Computed properties of W2MoN3 (R3)

The starting structure is that of WN (P6_3mc), with 1/3 of the W replaced by Mo in one ordered arrangement.

How was it computed?
Quantum ESPRESSO relaxed the cell in PBEsol, with GBRV 1.5 ultrasoft PBEsol pseudopotentials, cutoffs of 50 Ry for the orbitals and 400 Ry for the density, and Gaussian smearing of 0.1 eV. A copy was also relaxed with the machine-learned potential PET-MAD-S 1.6.

Computing times, on virtual CPUs of a shared server
Method | k-points | One run
PBEsol (Quantum ESPRESSO) | 8×8×8 | 2.6 min on 16 CPUs
PET-MAD-S 1.6 | n/a | under 1 s on 1 CPU
One run is the wall time to compute the 12-atom cell from scratch, at fixed geometry with those k-points, plus any analysis of its bands, orbitals and charges, which differs between methods.

The density of states is a broadened average over interpolated bands, and can be 20% or more from the value at the Fermi level itself.

Where are the atoms?
Trigonal, R3 (No. 146, hexagonal axes), with a = 5.022 Å, c = 19.022 Å
N 3a (0, 0, 0.3436), 9b (0.0009, 0.3316, 0.1769), 3a (0, 0, 0.0111), 3a (0, 0, 0.6772)
Mo 3a (0, 0, 0.4480), 3a (0, 0, 0.7819)
W 9b (0.0003, 0.3335, 0.2809), 3a (0, 0, 0.1149)

What is known of its stability?
At 0 K, PET-MAD-S 1.6 finds no imaginary vibration in a supercell of 48 atoms.

What does the calculation predict?
Property | PBEsol | PET-MAD-S 1.6
Formation energy (eV/atom) | −0.257 | −0.193
Volume per atom (Å³) | 11.54 | 11.85
Bulk modulus (GPa) | n/a | 251
Density of states within 0.4 eV of E_F (states/eV per atom) | 0.66 | n/a

It has no band gap in PBEsol, and the states at the Fermi level are mainly W d and Mo d.